Relaxed structures: IrCo3GeSi3

In IrCo3GeSi3, every Ir atom was replaced by Ni or Pd. Each began in the structure of IrCo3GeSi3, and the atoms and the lattice relaxed within its symmetry.

IrCo3GeSi3 (R3), relaxed in r2SCAN (VASP):
{"group": "R3", "cell": {"a": 6.383, "c": 7.926}, "sites": [["Co", "9b", 0.0994, 0.6919, 0.0521], ["Ge", "3a", 0, 0, 0.1675], ["Ir", "3a", 0, 0, 0.8547], ["Si", "9b", 0.0347, 0.2604, 0.6072]]}

IrCo3GeSi3 (R3), relaxed in N12 (VASP):
{"group": "R3", "cell": {"a": 6.401, "c": 7.899}, "sites": [["Co", "9b", 0.0994, 0.6923, 0.0519], ["Ge", "3a", 0, 0, 0.1675], ["Ir", "3a", 0, 0, 0.8548], ["Si", "9b", 0.0365, 0.2632, 0.6074]]}

NiCo3GeSi3 (R3), relaxed in r2SCAN (VASP):
{"group": "R3", "cell": {"a": 6.272, "c": 7.758}, "sites": [["Co", "9b", 0.0914, 0.6881, 0.0511], ["Ge", "3a", 0, 0, 0.1575], ["Ni", "3a", 0, 0, 0.8505], ["Si", "9b", 0.0407, 0.2678, 0.6129]]}

NiCo3GeSi3 (R3), relaxed in N12 (VASP):
{"group": "R3", "cell": {"a": 6.295, "c": 7.797}, "sites": [["Co", "9b", 0.0893, 0.6851, 0.0502], ["Ge", "3a", 0, 0, 0.1594], ["Ni", "3a", 0, 0, 0.8534], ["Si", "9b", 0.0424, 0.2699, 0.6122]]}

PdCo3GeSi3 (R3), relaxed in N12 (VASP):
{"group": "R3", "cell": {"a": 6.398, "c": 8.006}, "sites": [["Co", "9b", 0.0911, 0.6854, 0.0517], ["Ge", "3a", 0, 0, 0.1686], ["Pd", "3a", 0, 0, 0.8581], ["Si", "9b", 0.0333, 0.2619, 0.6061]]}
